Relaxed structures: Ba2SrZn2Ga2

One point defect at a time was put into Ba2SrZn2Ga2: Sr vacancy; Ba-on-Sr antisite; Ba vacancy. The perfect cell has 28 atoms. Its lattice was held, and the atoms relaxed.

Ba2SrZn2Ga2 (R-3m), relaxed in r2SCAN:
{"group": "R-3m", "cell": {"a": 4.511, "c": 40.4}, "sites": [["Ba", "6c", 0, 0, 0.1093], ["Ga", "6c", 0, 0, 0.2772], ["Sr", "3a", 0, 0, 0], ["Zn", "6c", 0, 0, 0.3869]]}

Ba2SrZn2Ga2 (R-3m), relaxed in r2SCAN+rVV10:
{"group": "R-3m", "cell": {"a": 4.486, "c": 39.882}, "sites": [["Ba", "6c", 0, 0, 0.1104], ["Ga", "6c", 0, 0, 0.2771], ["Sr", "3a", 0, 0, 0], ["Zn", "6c", 0, 0, 0.387]]}

A neutral Sr vacancy in Ba2SrZn2Ga2 (R-3m), 28-atom cell, relaxed in r2SCAN:
{"group": "R-3m", "cell": {"a": 9.023, "c": 40.4}, "sites": [["Ba", "6c", 0, 0, 0.1095], ["Ba", "18h", 0.0028, 0.5014, 0.8914], ["Ga", "6c", 0, 0, 0.2801], ["Ga", "18h", 0, 0.5, 0.7233], ["Sr", "9e", 0, 0.5, 0], ["Zn", "6c", 0, 0, 0.3857], ["Zn", "18h", 0.0059, 0.503, 0.6134]]}

A neutral Sr vacancy in Ba2SrZn2Ga2 (R-3m), 28-atom cell, relaxed in PBEsol:
{"group": "R-3m", "cell": {"a": 8.984, "c": 38.552}, "sites": [["Ba", "6c", 0, 0, 0.1099], ["Ba", "18h", 0.0022, 0.5011, 0.8911], ["Ga", "6c", 0, 0, 0.2806], ["Ga", "18h", 0.0021, 0.5011, 0.7219], ["Sr", "9e", 0, 0.5, 0], ["Zn", "6c", 0, 0, 0.3847], ["Zn", "18h", 0.0071, 0.5036, 0.6147]]}

A neutral Sr vacancy in Ba2SrZn2Ga2 (R-3m), 28-atom cell, relaxed in r2SCAN+rVV10:
{"group": "R-3m", "cell": {"a": 8.972, "c": 39.882}, "sites": [["Ba", "6c", 0, 0, 0.1103], ["Ba", "18h", 0.0028, 0.5014, 0.8907], ["Ga", "6c", 0, 0, 0.28], ["Ga", "18h", 0.0005, 0.5003, 0.723], ["Sr", "9e", 0, 0.5, 0], ["Zn", "6c", 0, 0, 0.3856], ["Zn", "18h", 0.0065, 0.5032, 0.6137]]}

A neutral Ba-on-Sr antisite in Ba2SrZn2Ga2 (R-3m), 28-atom cell, relaxed in r2SCAN:
{"group": "R-3m", "cell": {"a": 9.023, "c": 40.4}, "sites": [["Ba", "3a", 0, 0, 0], ["Ba", "6c", 0, 0, 0.1108], ["Ba", "18h", 0.0004, 0.5002, 0.8891], ["Ga", "6c", 0, 0, 0.2774], ["Ga", "18h", 0.003, 0.5015, 0.2751], ["Sr", "9e", 0, 0.5, 0], ["Zn", "6c", 0, 0, 0.3883], ["Zn", "18h", 0.0032, 0.5016, 0.3887]]}

A neutral Ba-on-Sr antisite in Ba2SrZn2Ga2 (R-3m), 28-atom cell, relaxed in PBEsol:
{"group": "R-3m", "cell": {"a": 8.984, "c": 38.552}, "sites": [["Ba", "3a", 0, 0, 0], ["Ba", "6c", 0, 0, 0.1125], ["Ba", "18h", 0.0005, 0.5003, 0.8877], ["Ga", "6c", 0, 0, 0.2772], ["Ga", "18h", 0.0027, 0.5014, 0.2746], ["Sr", "9e", 0, 0.5, 0], ["Zn", "6c", 0, 0, 0.3884], ["Zn", "18h", 0.0029, 0.5015, 0.3891]]}

A neutral Ba-on-Sr antisite in Ba2SrZn2Ga2 (R-3m), 28-atom cell, relaxed in r2SCAN+rVV10:
{"group": "R-3m", "cell": {"a": 8.972, "c": 39.882}, "sites": [["Ba", "3a", 0, 0, 0], ["Ba", "6c", 0, 0, 0.1119], ["Ba", "18h", 0.0005, 0.5002, 0.8881], ["Ga", "6c", 0, 0, 0.2773], ["Ga", "18h", 0.0029, 0.5014, 0.2749], ["Sr", "9e", 0, 0.5, 0], ["Zn", "6c", 0, 0, 0.3885], ["Zn", "18h", 0.003, 0.5015, 0.3889]]}

A neutral Ba vacancy in Ba2SrZn2Ga2 (R-3m), 28-atom cell, relaxed in r2SCAN:
{"group": "R3m", "cell": {"a": 9.023, "c": 40.4}, "sites": [["Ba", "3a", 0, 0, 0.8909], ["Ba", "9b", 0.1669, 0.3338, 0.4421], ["Ba", "9b", 0.1683, 0.3366, 0.2242], ["Ga", "3a", 0, 0, 0.2765], ["Ga", "3a", 0, 0, 0.7236], ["Ga", "9b", 0.0025, 0.5012, 0.7209], ["Ga", "9b", 0.1668, 0.3336, 0.6108], ["Sr", "3a", 0, 0, 0.0012], ["Sr", "9b", 0.1674, 0.3348, 0.3334], ["Zn", "3a", 0, 0, 0.3886], ["Zn", "3a", 0, 0, 0.6134], ["Zn", "9b", 0.0004, 0.5002, 0.6135], ["Zn", "9b", 0.1687, 0.3374, 0.72]]}

A neutral Ba vacancy in Ba2SrZn2Ga2 (R-3m), 28-atom cell, relaxed in PBEsol:
{"group": "R3m", "cell": {"a": 8.984, "c": 38.552}, "sites": [["Ba", "3a", 0, 0, 0.1113], ["Ba", "9b", 0.0001, 0.5, 0.89], ["Ba", "9b", 0.001, 0.5005, 0.1106], ["Ga", "3a", 0, 0, 0.276], ["Ga", "3a", 0, 0, 0.7229], ["Ga", "9b", 0.001, 0.5005, 0.7229], ["Ga", "9b", 0.1681, 0.3362, 0.6123], ["Sr", "3a", 0, 0, 0.9984], ["Sr", "9b", 0.002, 0.501, 0.9997], ["Zn", "3a", 0, 0, 0.3871], ["Zn", "3a", 0, 0, 0.6115], ["Zn", "9b", 0.0036, 0.5018, 0.6129], ["Zn", "9b", 0.167, 0.3339, 0.7196]]}

A neutral Ba vacancy in Ba2SrZn2Ga2 (R-3m), 28-atom cell, relaxed in r2SCAN+rVV10:
{"group": "R3m", "cell": {"a": 8.972, "c": 39.882}, "sites": [["Ba", "3a", 0, 0, 0.11], ["Ba", "9b", 0.0004, 0.5002, 0.8901], ["Ba", "9b", 0.0027, 0.5013, 0.1103], ["Ga", "3a", 0, 0, 0.2763], ["Ga", "3a", 0, 0, 0.7235], ["Ga", "9b", 0, 0.5, 0.7228], ["Ga", "9b", 0.1679, 0.3357, 0.6122], ["Sr", "3a", 0, 0, 0.9988], ["Sr", "9b", 0.0015, 0.5008, 0.9999], ["Zn", "3a", 0, 0, 0.3868], ["Zn", "3a", 0, 0, 0.6112], ["Zn", "9b", 0.0041, 0.502, 0.613], ["Zn", "9b", 0.1668, 0.3336, 0.7199]]}
